Computed properties of MgCd4Zn2Te7 (Imm2)

The starting structure is that of CdTe (F-43m), with 1/7 of the Cd replaced by Mg and 2/7 of the Cd replaced by Zn in one ordered arrangement.

Method
We optimised the atoms and lattice with plane-wave r2SCAN in VASP, keeping the symmetry. We then ran the hybrid HSE06 (VASP) on the result. For comparison we relaxed it with PBEsol (VASP).

Computing times, on virtual CPUs of a shared Intel Xeon server
Method | k-points | One run
r2SCAN (VASP) | 6×6×6 | 4.1 min on 16 CPUs
PBEsol (VASP) | 6×6×6 | 3.1 min on 4 CPUs
HSE06 (VASP) | 3×3×3 | 8 min on 16 CPUs
One run is the wall time to compute the 14-atom cell from scratch, at fixed geometry with those k-points, plus any analysis of its bands, orbitals and charges, which differs between methods.

Spin-orbit coupling is left out of the properties listed below, though the crystal holds Te.

Properties
Property | r2SCAN | HSE06 | PBEsol
Band gap (eV) | 1.44 | 1.82 | 0.91
Formation energy (eV/atom) | −0.623 | n/a | −0.437
Volume per atom (Å³) | 33.04 | n/a | 32.23
Harmonic-mean electron mass (m_e) | 0.114 | n/a | 0.079
Harmonic-mean hole mass (m_e) | 0.27 | n/a | 0.19

In r2SCAN the gap is direct; the valence edge is mainly Te p; the conduction edge is mainly Te s, Cd s and Zn s.

Stability
At 0 K, the machine-learned potential PET-MAD-S 1.6 finds no imaginary vibration in a supercell of 56 atoms.

Structure
data_MgCd4Zn2Te7
_symmetry_space_group_name_H-M 'Imm2'
_symmetry_Int_Tables_number 44
_cell_length_a 4.523
_cell_length_b 4.527
_cell_length_c 45.173
_cell_angle_alpha 90
_cell_angle_beta 90
_cell_angle_gamma 90
loop_
_atom_site_label
_atom_site_fract_x
_atom_site_fract_y
_atom_site_fract_z
Mg1 0 0 0.0029
Zn1 0 0 0.2852
Zn2 0 0 0.5713
Cd1 0 0 0.4294
Cd2 0 0 0.8546
Cd3 0 0 0.7156
Cd4 0 0 0.1408
Te1 0 0.5 0.3921
Te2 0.5 0 0.3171
Te3 0 0.5 0.2533
Te4 0.5 0 0.1782
Te5 0 0.5 0.1032
Te6 0.5 0 0.0391
Te7 0.5 0 0.4671